Relaxed structures: GaAlO3

A uniaxial stress strained GaAlO3 along [100]. Positive strain is tensile. Indices refer to the conventional cell of the ordered crystal (C2/m). The atoms and the rest of the lattice relaxed, so that the only stress is the imposed one.

GaAlO3 (C2/m), -1.6% uniaxial strain along [100], relaxed in PBEsol:
{"group": "C2/m", "cell": {"a": 11.912, "b": 3.01, "c": 5.744, "beta": 103.56}, "sites": [["Al", "4i", 0.091, 0, 0.7964], ["Ga", "4i", 0.1567, 0.5, 0.314], ["O", "4i", 0.0108, 0.5, 0.748], ["O", "4i", 0.1619, 0, 0.103], ["O", "4i", 0.1708, 0, 0.5669]]}

GaAlO3 (C2/m), -0.8% uniaxial strain along [100], relaxed in PBEsol:
{"group": "C2/m", "cell": {"a": 12.009, "b": 3.003, "c": 5.728, "beta": 103.52}, "sites": [["Al", "4i", 0.0901, 0, 0.795], ["Ga", "4i", 0.1568, 0.5, 0.3138], ["O", "4i", 0.0101, 0.5, 0.7465], ["O", "4i", 0.161, 0, 0.1019], ["O", "4i", 0.1713, 0, 0.5679]]}

GaAlO3 (C2/m), +0.8% uniaxial strain along [100], relaxed in PBEsol:
{"group": "C2/m", "cell": {"a": 12.202, "b": 2.99, "c": 5.7, "beta": 103.47}, "sites": [["Al", "4i", 0.0888, 0, 0.793], ["Ga", "4i", 0.1566, 0.5, 0.3142], ["O", "4i", 0.0091, 0.5, 0.7447], ["O", "4i", 0.1597, 0, 0.1006], ["O", "4i", 0.172, 0, 0.5695]]}

GaAlO3 (C2/m), +1.6% uniaxial strain along [100], relaxed in PBEsol:
{"group": "C2/m", "cell": {"a": 12.299, "b": 2.983, "c": 5.687, "beta": 103.46}, "sites": [["Al", "4i", 0.0883, 0, 0.7921], ["Ga", "4i", 0.1565, 0.5, 0.3144], ["O", "4i", 0.0087, 0.5, 0.744], ["O", "4i", 0.1591, 0, 0.1001], ["O", "4i", 0.1722, 0, 0.5701]]}

GaAlO3 (C2/m), +1.6% uniaxial strain along [100], other dimensions held, relaxed in PBEsol:
{"group": "C2/m", "cell": {"a": 12.299, "b": 2.997, "c": 5.719, "beta": 103.69}, "sites": [["Al", "4i", 0.0887, 0, 0.7924], ["Ga", "4i", 0.1562, 0.5, 0.3146], ["O", "4i", 0.0093, 0.5, 0.7439], ["O", "4i", 0.1584, 0, 0.101], ["O", "4i", 0.1722, 0, 0.5704]]}
